Relaxed structures: Na2Ga2OSe3

In Na2Ga2OSe3, every Ga atom was replaced by Al or In. Each began in the structure of Na2Ga2OSe3, and the atoms and the lattice relaxed within its symmetry.

Na2Ga2OSe3 (C2), relaxed in r2SCAN+D4:
{"group": "C2", "cell": {"a": 10.343, "b": 6.37, "c": 6.138, "beta": 119.8}, "sites": [["Ga", "4c", 0.1107, 0.5386, 0.3861], ["Na", "4c", 0.0902, 0.96, 0.8017], ["O", "2b", 0, 0.6847, 0.5], ["Se", "2a", 0, 0.3379, 0], ["Se", "4c", 0.2487, 0.7877, 0.2921]]}

Na2Al2OSe3 (C2), relaxed in PBEsol:
{"group": "C2", "cell": {"a": 10.233, "b": 6.401, "c": 6.113, "beta": 119.56}, "sites": [["Al", "4c", 0.1071, 0.5398, 0.3862], ["Na", "4c", 0.0972, 0.9618, 0.8065], ["O", "2b", 0, 0.6688, 0.5], ["Se", "2a", 0, 0.3423, 0], ["Se", "4c", 0.2458, 0.7904, 0.2966]]}

Na2Al2OSe3 (C2), relaxed in r2SCAN+D4:
{"group": "C2", "cell": {"a": 10.288, "b": 6.371, "c": 6.076, "beta": 119.29}, "sites": [["Al", "4c", 0.1075, 0.5395, 0.3865], ["Na", "4c", 0.0959, 0.9634, 0.8056], ["O", "2b", 0, 0.6657, 0.5], ["Se", "2a", 0, 0.3415, 0], ["Se", "4c", 0.2444, 0.7912, 0.2964]]}

Na2Al2OSe3 (C2), relaxed in HSE06:
{"group": "C2", "cell": {"a": 10.424, "b": 6.387, "c": 6.08, "beta": 118.71}, "sites": [["Al", "4c", 0.1073, 0.54, 0.3868], ["Na", "4c", 0.1003, 0.9622, 0.8094], ["O", "2b", 0, 0.6631, 0.5], ["Se", "2a", 0, 0.3452, 0], ["Se", "4c", 0.245, 0.7913, 0.3]]}

Na2Al2OSe3 (C2), relaxed in HISS:
{"group": "C2", "cell": {"a": 10.386, "b": 6.37, "c": 6.061, "beta": 118.78}, "sites": [["Al", "4c", 0.1074, 0.5399, 0.3867], ["Na", "4c", 0.0999, 0.9624, 0.8089], ["O", "2b", 0, 0.6611, 0.5], ["Se", "2a", 0, 0.3459, 0], ["Se", "4c", 0.2445, 0.7918, 0.3007]]}

Na2In2OSe3 (C2), relaxed in PBEsol:
{"group": "C2", "cell": {"a": 11.218, "b": 6.516, "c": 6.331, "beta": 119.07}, "sites": [["In", "4c", 0.1139, 0.5387, 0.3853], ["Na", "4c", 0.0929, 0.9626, 0.8002], ["O", "2b", 0, 0.712, 0.5], ["Se", "2a", 0, 0.3124, 0], ["Se", "4c", 0.2484, 0.2842, 0.7322]]}

Na2In2OSe3 (C2), relaxed in r2SCAN+D4:
{"group": "C2", "cell": {"a": 11.244, "b": 6.509, "c": 6.337, "beta": 119.58}, "sites": [["In", "4c", 0.1134, 0.5387, 0.3855], ["Na", "4c", 0.0915, 0.9649, 0.7996], ["O", "2b", 0, 0.7113, 0.5], ["Se", "2a", 0, 0.3103, 0], ["Se", "4c", 0.2496, 0.2833, 0.7332]]}

Na2In2OSe3 (C2), relaxed in HSE06:
{"group": "C2", "cell": {"a": 11.682, "b": 6.43, "c": 6.245, "beta": 117.62}, "sites": [["In", "4c", 0.1141, 0.5401, 0.3864], ["Na", "4c", 0.0977, 0.9623, 0.8019], ["O", "2b", 0, 0.7077, 0.5], ["Se", "2a", 0, 0.3138, 0], ["Se", "4c", 0.2491, 0.2845, 0.7302]]}

Na2In2OSe3 (C2), relaxed in HISS:
{"group": "C2", "cell": {"a": 11.577, "b": 6.409, "c": 6.224, "beta": 117.74}, "sites": [["In", "4c", 0.1142, 0.54, 0.3858], ["Na", "4c", 0.0969, 0.9618, 0.8007], ["O", "2b", 0, 0.7049, 0.5], ["Se", "2a", 0, 0.3153, 0], ["Se", "4c", 0.2494, 0.2857, 0.7288]]}

Na2In2OSe3 (C2), held on the lattice of Na2Ga2OSe3, relaxed in r2SCAN:
{"group": "C2", "cell": {"a": 10.433, "b": 6.385, "c": 6.149, "beta": 119.47}, "sites": [["In", "4c", 0.1169, 0.5347, 0.3846], ["Na", "4c", 0.075, 0.9676, 0.7893], ["O", "2b", 0, 0.7185, 0.5], ["Se", "2a", 0, 0.3005, 0], ["Se", "4c", 0.2485, 0.2858, 0.7498]]}

Na2In2OSe3 (C2), held on the lattice of Na2Ga2OSe3, relaxed in PBEsol:
{"group": "C2", "cell": {"a": 10.326, "b": 6.395, "c": 6.157, "beta": 119.7}, "sites": [["In", "4c", 0.1179, 0.5349, 0.3854], ["Na", "4c", 0.0727, 0.9669, 0.7889], ["O", "2b", 0, 0.7197, 0.5], ["Se", "2a", 0, 0.3016, 0], ["Se", "4c", 0.2467, 0.2852, 0.7505]]}

Na2In2OSe3 (C2), held on the lattice of Na2Ga2OSe3, relaxed in r2SCAN+D4:
{"group": "C2", "cell": {"a": 10.343, "b": 6.369, "c": 6.138, "beta": 119.8}, "sites": [["In", "4c", 0.1172, 0.5345, 0.385], ["Na", "4c", 0.0726, 0.9684, 0.7878], ["O", "2b", 0, 0.7195, 0.5], ["Se", "2a", 0, 0.2993, 0], ["Se", "4c", 0.2485, 0.2853, 0.7518]]}

Na2In2OSe3 (C2), held on the lattice of Na2Ga2OSe3, relaxed in HSE06:
{"group": "C2", "cell": {"a": 10.572, "b": 6.37, "c": 6.127, "beta": 118.9}, "sites": [["In", "4c", 0.117, 0.5356, 0.3848], ["Na", "4c", 0.0789, 0.9665, 0.7912], ["O", "2b", 0, 0.7162, 0.5], ["Se", "2a", 0, 0.3022, 0], ["Se", "4c", 0.2482, 0.2863, 0.7477]]}

Na2In2OSe3 (C2), held on the lattice of Na2Ga2OSe3, relaxed in HISS:
{"group": "C2", "cell": {"a": 10.507, "b": 6.341, "c": 6.094, "beta": 118.94}, "sites": [["In", "4c", 0.1171, 0.5354, 0.384], ["Na", "4c", 0.0786, 0.9664, 0.7898], ["O", "2b", 0, 0.7138, 0.5], ["Se", "2a", 0, 0.3028, 0], ["Se", "4c", 0.2488, 0.2875, 0.7468]]}
